Relaxed structures: MgZn2S3

The Mg and Zn atoms of MgZn2S3 were arranged in different patterns on the sites that they share. All patterns used one cell of 12 atoms with 6 of these sites, and the atoms and the lattice relaxed.

MgZn2S3 (Cm), Imm2 order, relaxed in LDA (VASP):
{"group": "Cm", "cell": {"a": 6.621, "b": 11.465, "c": 3.809, "beta": 125.11}, "sites": [["Mg", "2a", 0.4997, 0.5, 0.9998], ["S", "2a", 0.2694, 0, 0.7695], ["S", "4b", 0.2408, 0.3276, 0.7407], ["Zn", "4b", 0.4996, 0.1686, 0.9996]]}

MgZn2S3 (Cc), relaxed in LDA (VASP):
{"group": "Cc", "cell": {"a": 6.612, "b": 11.487, "c": 6.599, "beta": 109.3}, "sites": [["Mg", "4a", 0.4159, 0.4139, 0.5006], ["S", "4a", 0.2849, 0.4104, 0.1151], ["S", "4a", 0.2864, 0.2421, 0.6293], ["S", "4a", 0.3033, 0.0824, 0.13], ["Zn", "4a", 0.4164, 0.2472, 0.0002], ["Zn", "4a", 0.4174, 0.0826, 0.5003]]}

MgZn2S3 (Cm), Cm order, relaxed in LDA (VASP):
{"group": "Cm", "cell": {"a": 6.611, "b": 11.458, "c": 6.622, "beta": 109.45}, "sites": [["Mg", "4b", 0.1656, 0.1673, 0.9995], ["S", "2a", 0.0338, 0, 0.1316], ["S", "2a", 0.0415, 0.5, 0.6282], ["S", "4b", 0.0389, 0.1676, 0.6132], ["S", "4b", 0.0485, 0.3395, 0.1327], ["Zn", "2a", 0.1666, 0, 0.4999], ["Zn", "2a", 0.1666, 0.5, 0.0001], ["Zn", "4b", 0.1672, 0.3357, 0.5004]]}
